PbZrS2F2 (P4mm)

This crystal was derived from EuZrS2F2 (P4mm; itself made from TbSF by substitution) by replacing Eu by Pb.

VASP relaxed the cell in PBEsol, with PBE PAW potentials (F, S, Zr_sv, Pb_d), a 520 eV cutoff, Gaussian smearing of 0.1 eV. A copy was also relaxed with the machine-learned potential SevenNet-0.

Computing times, on virtual CPUs of a shared server
Method | k-points | One run
PBEsol (VASP) | 10×10×5 | 2.7 min on 2 CPUs
r2SCAN (VASP) | 10×10×5 | 12 min on 1 CPU
SevenNet-0 | n/a | under 1 s on 1 CPU
One run is the wall time to compute the 6-atom cell from scratch, at fixed geometry with those k-points, plus any analysis of its bands, orbitals and charges, which differs between methods.

Spin-orbit coupling is left out of the properties listed below, though the crystal holds Pb. The formation energy's elemental references include the S8 molecule.

The crystal is tetragonal (P4mm). Its primitive cell in extended XYZ format, in Å:
6
Lattice="3.6769 0 0 0 3.6769 0 0 0 7.4406" pbc="T T T"
F 1.838 0 6.996
F 0 1.838 6.996
S 1.838 1.838 4.793
S 0 0 3.148
Zr 0 0 5.782
Pb 1.838 1.838 2.049

Pb has 5 S at 2.74 to 2.82 Å.

Property | PBEsol | SevenNet-0
Band gap (eV) | 1.57 | n/a
Formation energy (eV/atom) | −2.026 | −1.883
Volume per atom (Å³) | 16.77 | 17.45
Bulk modulus (GPa) | n/a | 25

In PBEsol the gap is indirect; the valence edge is mainly S p; the conduction edge is mainly Zr d and F p.

At 0 K, SevenNet-0 finds it unstable, with imaginary vibration in a supercell of 24 atoms (down to 141i cm⁻¹).